Relaxed structures: Ga5P4As

In Ga5P4As, a fraction x of the P atoms was replaced by N. Every composition used one cell of 10 atoms with 4 of these sites, and the atoms and the lattice relaxed.

Ga5P3NAs (Cm), relaxed in PBE (VASP):
{"group": "Cm", "cell": {"a": 12.584, "b": 3.803, "c": 9.284, "beta": 119.97}, "sites": [["As", "2a", 0.0061, 0, 0.2571], ["Ga", "2a", 0.1319, 0.5, 0.4127], ["Ga", "2a", 0.1947, 0, 0.8054], ["Ga", "2a", 0.3, 0.5, 0.2344], ["Ga", "2a", 0.3824, 0, 0.5658], ["Ga", "2a", 0.4936, 0.5, 0.9855], ["N", "2a", 0.303, 0.5, 0.4512], ["P", "2a", 0.0952, 0.5, 0.6434], ["P", "2a", 0.2032, 0, 0.0668], ["P", "2a", 0.39, 0, 0.8277]]}

Ga5P2N2As (Cm), relaxed in PBE (VASP):
{"group": "Cm", "cell": {"a": 12.206, "b": 3.657, "c": 8.924, "beta": 120.24}, "sites": [["As", "2a", 0.4983, 0.5, 0.2476], ["Ga", "2a", 0.0186, 0, 0.9906], ["Ga", "2a", 0.1278, 0.5, 0.4195], ["Ga", "2a", 0.2042, 0, 0.8444], ["Ga", "2a", 0.2792, 0.5, 0.1975], ["Ga", "2a", 0.3779, 0, 0.5553], ["N", "2a", 0.2026, 0, 0.0673], ["N", "2a", 0.2946, 0.5, 0.4309], ["P", "2a", 0.1007, 0.5, 0.6639], ["P", "2a", 0.396, 0, 0.833]]}
